Relaxed structures: Mo3VS8

Biaxial strain was applied to Mo3VS8 in the (0001) plane. Positive strain is tensile. The atoms and the rest of the lattice relaxed, so that the only stress is the imposed one.

Mo3VS8 (P-6m2), -1.5% biaxial strain in the (0001) plane, spin-polarized, relaxed in PBE+D3(BJ) (VASP):
{"group": "P-6m2", "cell": {"a": 3.099, "c": 24.016}, "sites": [["Mo", "1f", "2/3", "1/3", 0.5], ["Mo", "2h", "1/3", "2/3", 0.2477], ["S", "2h", "1/3", "2/3", 0.0622], ["S", "2h", "1/3", "2/3", 0.4341], ["S", "2i", "2/3", "1/3", 0.1818], ["S", "2i", "2/3", "1/3", 0.3135], ["V", "1e", "2/3", "1/3", 0]]}

Mo3VS8 (P-6m2), -3% biaxial strain in the (0001) plane, spin-polarized, relaxed in PBE+D3(BJ) (VASP):
{"group": "P-6m2", "cell": {"a": 3.052, "c": 24.162}, "sites": [["Mo", "1f", "2/3", "1/3", 0.5], ["Mo", "2h", "1/3", "2/3", 0.2477], ["S", "2h", "1/3", "2/3", 0.0624], ["S", "2h", "1/3", "2/3", 0.4338], ["S", "2i", "2/3", "1/3", 0.1815], ["S", "2i", "2/3", "1/3", 0.3138], ["V", "1e", "2/3", "1/3", 0]]}

Mo3VS8 (P-6m2), -4.5% biaxial strain in the (0001) plane, spin-polarized, relaxed in PBE+D3(BJ) (VASP):
{"group": "P-6m2", "cell": {"a": 3.005, "c": 24.3}, "sites": [["Mo", "1f", "2/3", "1/3", 0.5], ["Mo", "2h", "1/3", "2/3", 0.2474], ["S", "2h", "1/3", "2/3", 0.0625], ["S", "2h", "1/3", "2/3", 0.4334], ["S", "2i", "2/3", "1/3", 0.1808], ["S", "2i", "2/3", "1/3", 0.3139], ["V", "1e", "2/3", "1/3", 0]]}

Mo3VS8 (P-6m2), -4.5% biaxial strain in the (0001) plane, other dimensions held, spin-polarized, relaxed in PBE+D3(BJ) (VASP):
{"group": "P-6m2", "cell": {"a": 3.005, "c": 23.883}, "sites": [["Mo", "1f", "2/3", "1/3", 0.5], ["Mo", "2h", "1/3", "2/3", 0.2474], ["S", "2h", "1/3", "2/3", 0.0634], ["S", "2h", "1/3", "2/3", 0.4324], ["S", "2i", "2/3", "1/3", 0.1798], ["S", "2i", "2/3", "1/3", 0.315], ["V", "1e", "2/3", "1/3", 0]]}
